Relaxed structures: SrAlGe

Films of SrAlGe with (11-20) faces were cut to different thicknesses. Each has the bulk's composition, and bare surfaces. Indices refer to the conventional cell of the ordered crystal (P-6m2). The in-plane lattice was held at the bulk's, and all atoms relaxed.

SrAlGe (P-6m2), relaxed in r2SCAN+SOC:
{"group": "P-6m2", "cell": {"a": 4.297, "c": 4.779}, "sites": [["Al", "1f", "2/3", "1/3", 0.5], ["Ge", "1d", "1/3", "2/3", 0.5], ["Sr", "1a", 0, 0, 0]]}

The (11-20) surface of SrAlGe (P-6m2), 6.4 Å film, relaxed in r2SCAN:
9
Lattice="4.7793 0 0 0 7.4422 0 0 0 17.2869" pbc="T T F"
Ge 2.39 1.33 6.419
Sr 0 3.543 6.358
Al 2.39 6.338 6.529
Sr 0 0.011 8.643
Al 2.39 2.392 8.643
Ge 2.39 4.945 8.643
Al 2.39 6.338 10.758
Ge 2.39 1.33 10.868
Sr 0 3.543 10.929

The (11-20) surface of SrAlGe (P-6m2), 6.4 Å film, relaxed in PBEsol:
9
Lattice="4.656 0 0 0 7.4252 0 0 0 17.2869" pbc="T T F"
Ge 2.328 1.333 6.403
Sr 0 3.554 6.406
Al 2.328 6.315 6.531
Sr 0 0.008 8.643
Al 2.328 2.366 8.643
Ge 2.328 4.922 8.643
Al 2.328 6.315 10.756
Ge 2.328 1.333 10.884
Sr 0 3.554 10.881

The (11-20) surface of SrAlGe (P-6m2), 6.4 Å film, relaxed in r2SCAN+SOC:
9
Lattice="4.7788 0 0 0 7.442 0 0 0 17.2869" pbc="T T F"
Ge 2.389 1.33 6.419
Sr 0 3.543 6.358
Al 2.389 6.338 6.529
Sr 0 0.011 8.643
Al 2.389 2.392 8.643
Ge 2.389 4.945 8.643
Al 2.389 6.338 10.758
Ge 2.389 1.33 10.867
Sr 0 3.543 10.929

The (11-20) surface of SrAlGe (P-6m2), 8.6 Å film, relaxed in r2SCAN:
12
Lattice="4.7793 0 0 0 7.4422 0 0 0 19.4304" pbc="T T F"
Sr 0 3.55 6.291
Al 2.39 6.268 6.342
Ge 2.39 1.289 6.528
Sr 0 0 8.57
Ge 2.39 5.003 8.563
Al 2.39 2.495 8.656
Al 2.39 6.216 10.775
Ge 2.39 1.282 10.868
Sr 0 3.721 10.86
Ge 2.39 5.011 12.902
Al 2.39 2.547 13.089
Sr 0 7.271 13.139

The (11-20) surface of SrAlGe (P-6m2), 8.6 Å film, relaxed in PBEsol:
12
Lattice="4.656 0 0 0 7.4252 0 0 0 19.4304" pbc="T T F"
Sr 0 3.56 6.346
Al 2.328 6.247 6.338
Ge 2.328 1.291 6.527
Ge 2.328 4.987 8.558
Sr 0 7.424 8.587
Al 2.328 2.48 8.666
Sr 0 3.711 10.843
Al 2.328 6.193 10.764
Ge 2.328 1.274 10.873
Ge 2.328 5.004 12.904
Al 2.328 2.534 13.093
Sr 0 7.272 13.084

The (11-20) surface of SrAlGe (P-6m2), 8.6 Å film, relaxed in r2SCAN+SOC:
12
Lattice="4.7788 0 0 0 7.442 0 0 0 19.4304" pbc="T T F"
Sr 0 3.55 6.292
Al 2.389 6.268 6.341
Ge 2.389 1.289 6.529
Sr 0 0 8.57
Ge 2.389 5.003 8.562
Al 2.389 2.495 8.656
Al 2.389 6.216 10.774
Ge 2.389 1.282 10.868
Sr 0 3.721 10.86
Ge 2.389 5.01 12.902
Al 2.389 2.547 13.089
Sr 0 7.271 13.139

The (11-20) surface of SrAlGe (P-6m2), 10.7 Å film, relaxed in r2SCAN:
15
Lattice="4.7793 0 0 0 7.4422 0 0 0 21.5738" pbc="T T F"
Sr 0 3.542 6.222
Al 2.39 6.252 6.34
Ge 2.39 1.302 6.446
Sr 0 7.432 8.538
Al 2.39 2.48 8.59
Ge 2.39 4.997 8.583
Ge 2.39 1.283 10.787
Sr 0 3.746 10.787
Al 2.39 6.22 10.787
Al 2.39 2.48 12.984
Ge 2.39 4.997 12.99
Sr 0 7.432 13.036
Ge 2.39 1.302 15.127
Al 2.39 6.252 15.234
Sr 0 3.542 15.352

The (11-20) surface of SrAlGe (P-6m2), 10.7 Å film, relaxed in PBEsol:
15
Lattice="4.656 0 0 0 7.4252 0 0 0 21.5738" pbc="T T F"
Sr 0 3.556 6.294
Al 2.328 6.237 6.348
Ge 2.328 1.305 6.442
Al 2.328 2.465 8.599
Ge 2.328 4.982 8.586
Sr 0 7.418 8.561
Ge 2.328 1.268 10.787
Sr 0 3.727 10.787
Al 2.328 6.195 10.787
Al 2.328 2.465 12.975
Ge 2.328 4.982 12.988
Sr 0 7.418 13.012
Ge 2.328 1.305 15.132
Al 2.328 6.237 15.226
Sr 0 3.556 15.28

The (11-20) surface of SrAlGe (P-6m2), 10.7 Å film, relaxed in r2SCAN+SOC:
15
Lattice="4.7788 0 0 0 7.442 0 0 0 21.5738" pbc="T T F"
Sr 0 3.542 6.223
Al 2.389 6.252 6.339
Ge 2.389 1.302 6.447
Sr 0 7.432 8.538
Al 2.389 2.48 8.59
Ge 2.389 4.996 8.583
Ge 2.389 1.283 10.787
Sr 0 3.746 10.787
Al 2.389 6.219 10.787
Al 2.389 2.48 12.984
Ge 2.389 4.996 12.99
Sr 0 7.432 13.036
Ge 2.389 1.302 15.127
Al 2.389 6.252 15.234
Sr 0 3.542 15.351

The (11-20) surface of SrAlGe (P-6m2), 12.9 Å film, relaxed in r2SCAN:
18
Lattice="4.7793 0 0 0 7.4422 0 0 0 23.7173" pbc="T T F"
Sr 0 3.539 6.187
Al 2.39 6.22 6.256
Ge 2.39 1.29 6.44
Sr 0 7.422 8.48
Al 2.39 2.48 8.577
Ge 2.39 5.002 8.555
Sr 0 3.747 10.742
Al 2.39 6.224 10.744
Ge 2.39 1.287 10.793
Ge 2.39 5.008 12.925
Sr 0 0.026 12.976
Al 2.39 2.503 12.974
Al 2.39 6.201 15.14
Ge 2.39 1.281 15.163
Sr 0 3.701 15.237
Ge 2.39 5.011 17.277
Al 2.39 2.499 17.461
Sr 0 7.26 17.531

The (11-20) surface of SrAlGe (P-6m2), 12.9 Å film, relaxed in PBEsol:
18
Lattice="4.656 0 0 0 7.4252 0 0 0 23.7173" pbc="T T F"
Sr 0 3.555 6.269
Al 2.328 6.205 6.268
Ge 2.328 1.293 6.446
Sr 0 7.408 8.511
Al 2.328 2.468 8.595
Ge 2.328 4.986 8.557
Al 2.328 6.202 10.743
Ge 2.328 1.276 10.8
Sr 0 3.732 10.75
Ge 2.328 4.989 12.917
Sr 0 0.019 12.967
Al 2.328 2.49 12.974
Al 2.328 6.181 15.123
Ge 2.328 1.273 15.161
Sr 0 3.696 15.207
Ge 2.328 5.006 17.271
Al 2.328 2.493 17.449
Sr 0 7.267 17.448

The (11-20) surface of SrAlGe (P-6m2), 12.9 Å film, relaxed in r2SCAN+SOC:
18
Lattice="4.7788 0 0 0 7.442 0 0 0 23.7173" pbc="T T F"
Sr 0 3.539 6.187
Al 2.389 6.22 6.258
Ge 2.389 1.29 6.441
Sr 0 7.421 8.481
Al 2.389 2.48 8.578
Ge 2.389 5.002 8.555
Sr 0 3.747 10.742
Al 2.389 6.223 10.744
Ge 2.389 1.287 10.793
Ge 2.389 5.008 12.925
Sr 0 0.026 12.975
Al 2.389 2.502 12.973
Al 2.389 6.201 15.14
Ge 2.389 1.281 15.162
Sr 0 3.7 15.237
Ge 2.389 5.011 17.277
Al 2.389 2.499 17.459
Sr 0 7.26 17.53
